Relaxed structures: Pt4Pd

Biaxial strain was applied to Pt4Pd in the (0001) plane. Positive strain is tensile. Indices refer to the conventional cell of the ordered crystal (R-3m). On the cubic axes of the simpler crystal in which Pd and Pt aren't told apart, (0001) is of the type {111}. The atoms and the rest of the lattice relaxed, so that the only stress is the imposed one.

Pt4Pd (R-3m), -0.8% biaxial strain in the (0001) plane, relaxed in PBE (VASP):
{"group": "R-3m", "cell": {"a": 2.774, "c": 34.69}, "sites": [["Pd", "3a", 0, 0, 0], ["Pt", "6c", 0, 0, 0.2001], ["Pt", "6c", 0, 0, 0.3994]]}

Pt4Pd (R-3m), +0.8% biaxial strain in the (0001) plane, relaxed in PBE (VASP):
{"group": "R-3m", "cell": {"a": 2.819, "c": 34.071}, "sites": [["Pd", "3a", 0, 0, 0], ["Pt", "6c", 0, 0, 0.2001], ["Pt", "6c", 0, 0, 0.3996]]}

Pt4Pd (R-3m), +1.6% biaxial strain in the (0001) plane, relaxed in PBE (VASP):
{"group": "R-3m", "cell": {"a": 2.842, "c": 33.771}, "sites": [["Pd", "3a", 0, 0, 0], ["Pt", "6c", 0, 0, 0.2], ["Pt", "6c", 0, 0, 0.3997]]}

Pt4Pd (R-3m), +1.6% biaxial strain in the (0001) plane, other dimensions held, relaxed in PBE (VASP):
{"group": "R-3m", "cell": {"a": 2.842, "c": 34.376}, "sites": [["Pd", "3a", 0, 0, 0], ["Pt", "6c", 0, 0, 0.2], ["Pt", "6c", 0, 0, 0.3997]]}
